Relaxed structures: Sc2Au3In

Films of Sc2Au3In with (10-10) faces were cut to different thicknesses. Each has the bulk's composition, and bare surfaces. Indices refer to the conventional cell of the ordered crystal (P-3m1). On the cubic axes of the simpler crystal in which Sc and In aren't told apart, (10-10) is of the type {211}. The in-plane lattice was held at the bulk's, and all atoms relaxed.

The (10-10) surface of Sc2Au3In (P-3m1), 4.1 Å film, relaxed in r2SCAN:
12
Lattice="4.7608 0 0 0 11.8083 0 0 0 15.7279" pbc="T T F"
Au 0 4.999 6.524
In 0 7.879 6.56
Au 0 10.902 6.573
Sc 0 2.063 6.699
Au 2.38 2.913 7.705
Sc 2.38 0 7.864
Sc 2.38 5.904 7.864
Au 2.38 8.896 8.023
Sc 0 9.745 9.029
Au 0 0.907 9.155
In 0 3.93 9.168
Au 0 6.81 9.204

The (10-10) surface of Sc2Au3In (P-3m1), 4.1 Å film, relaxed in PBEsol:
12
Lattice="4.7253 0 0 0 11.6965 0 0 0 15.7279" pbc="T T F"
Au 0 4.924 6.563
In 0 7.819 6.556
Au 0 10.756 6.626
Sc 0 2.012 6.65
Au 2.363 2.939 7.59
Sc 2.363 0 7.864
Sc 2.363 5.848 7.864
Au 2.363 8.758 8.138
Au 0 0.94 9.102
Sc 0 9.685 9.078
In 0 3.878 9.172
Au 0 6.772 9.165

The (10-10) surface of Sc2Au3In (P-3m1), 8.2 Å film, relaxed in r2SCAN:
24
Lattice="4.7608 0 0 0 11.8083 0 0 0 19.8197" pbc="T T F"
Sc 0 2.138 6.66
In 0 7.882 6.688
Au 0 10.985 6.699
Au 0 4.97 6.764
Au 2.38 3.013 7.619
Au 2.38 9.106 7.638
Sc 2.38 0.12 7.727
Sc 2.38 6.07 7.744
Sc 0 9.757 9.234
In 0 3.823 9.358
Au 0 0.845 9.481
Au 0 6.857 9.475
Au 2.38 4.952 10.345
Au 2.38 10.963 10.339
In 2.38 7.985 10.461
Sc 2.38 2.052 10.585
Sc 0 5.738 12.076
Sc 0 11.689 12.092
Au 0 2.703 12.182
Au 0 8.795 12.2
Au 2.38 0.823 13.12
In 2.38 3.926 13.132
Au 2.38 6.839 13.055
Sc 2.38 9.67 13.16

The (10-10) surface of Sc2Au3In (P-3m1), 8.2 Å film, relaxed in PBEsol:
24
Lattice="4.7253 0 0 0 11.6965 0 0 0 19.8197" pbc="T T F"
Sc 0 2.118 6.685
In 0 7.809 6.704
Au 0 4.919 6.811
Au 0 10.86 6.755
Au 2.363 3.03 7.641
Sc 2.363 0.134 7.745
Au 2.363 9.031 7.653
Sc 2.363 6.03 7.76
Sc 0 9.653 9.251
In 0 3.769 9.378
Au 0 0.822 9.467
Au 0 6.765 9.467
Au 2.363 4.931 10.352
In 2.363 7.927 10.442
Au 2.363 10.875 10.353
Sc 2.363 2.044 10.569
Sc 0 5.667 12.06
Sc 0 11.562 12.075
Au 0 2.665 12.166
Au 0 8.667 12.178
Au 2.363 6.778 13.009
Au 2.363 0.836 13.064
In 2.363 3.888 13.116
Sc 2.363 9.578 13.135

The (10-10) surface of Sc2Au3In (P-3m1), 12.3 Å film, relaxed in r2SCAN:
36
Lattice="4.7608 0 0 0 11.8083 0 0 0 23.9114" pbc="T T F"
Sc 0 2.211 6.613
In 0 7.93 6.577
Au 0 11.047 6.613
Au 0 5.049 6.733
Au 2.38 3.065 7.601
Au 2.38 9.135 7.623
Sc 2.38 0.149 7.703
Sc 2.38 6.11 7.818
Sc 0 9.825 9.144
Au 0 0.912 9.313
In 0 3.977 9.311
Au 0 6.968 9.359
Au 2.38 11.134 10.402
Sc 2.38 2.152 10.497
Au 2.38 5.037 10.532
In 2.38 8.011 10.605
Au 0 9.029 11.926
Sc 0 0 11.956
Au 0 2.78 11.986
Sc 0 5.904 11.956
In 2.38 3.797 13.307
Au 2.38 6.771 13.379
Sc 2.38 9.656 13.414
Au 2.38 0.675 13.509
Au 0 4.84 14.553
In 0 7.831 14.601
Au 0 10.897 14.599
Sc 0 1.983 14.767
Sc 2.38 5.699 16.094
Sc 2.38 11.66 16.209
Au 2.38 2.673 16.289
Au 2.38 8.743 16.311
Au 0 6.76 17.179
Au 0 0.761 17.298
In 0 3.878 17.334
Sc 0 9.598 17.298

The (10-10) surface of Sc2Au3In (P-3m1), 12.3 Å film, relaxed in PBEsol:
36
Lattice="4.7253 0 0 0 11.6965 0 0 0 23.9114" pbc="T T F"
Sc 0 2.167 6.644
In 0 7.844 6.614
Au 0 10.897 6.687
Au 0 4.98 6.771
Au 2.363 3.06 7.624
Sc 2.363 0.142 7.737
Au 2.363 9.033 7.689
Sc 2.363 6.043 7.847
Sc 0 9.719 9.186
Au 0 0.885 9.327
In 0 3.921 9.328
Au 0 6.872 9.371
Au 2.363 11.013 10.426
Sc 2.363 2.13 10.5
Au 2.363 5.004 10.557
In 2.363 7.947 10.606
Au 0 8.929 11.938
Sc 0 0 11.956
Au 0 2.768 11.973
Sc 0 5.848 11.956
In 2.363 3.749 13.306
Au 2.363 6.693 13.355
Sc 2.363 9.566 13.412
Au 2.363 0.683 13.486
Au 0 4.825 14.541
In 0 7.776 14.583
Au 0 10.811 14.584
Sc 0 1.977 14.725
Sc 2.363 5.653 16.065
Au 2.363 2.664 16.222
Sc 2.363 11.554 16.174
Au 2.363 8.637 16.288
Au 0 6.716 17.14
Au 0 0.8 17.224
In 0 3.852 17.297
Sc 0 9.53 17.268
